Relaxed structures: Sn3Ge2

In Sn3Ge2, every Sn atom was replaced by Si, Ga, In or Bi. Each began in the structure of Sn3Ge2, and the atoms and the lattice relaxed within its symmetry.

Ga3Ge2 (R-3m), held on the lattice of Sn3Ge2, relaxed in rVV10 (doubtful: a control may not isolate what it is meant to, or may not be quite as described):
{"group": "R-3m", "cell": {"a": 3.374, "c": 39.397}, "sites": [["Ga", "3b", 0, 0, 0.5], ["Ga", "6c", 0, 0, 0.2785], ["Ge", "6c", 0, 0, 0.114]]}
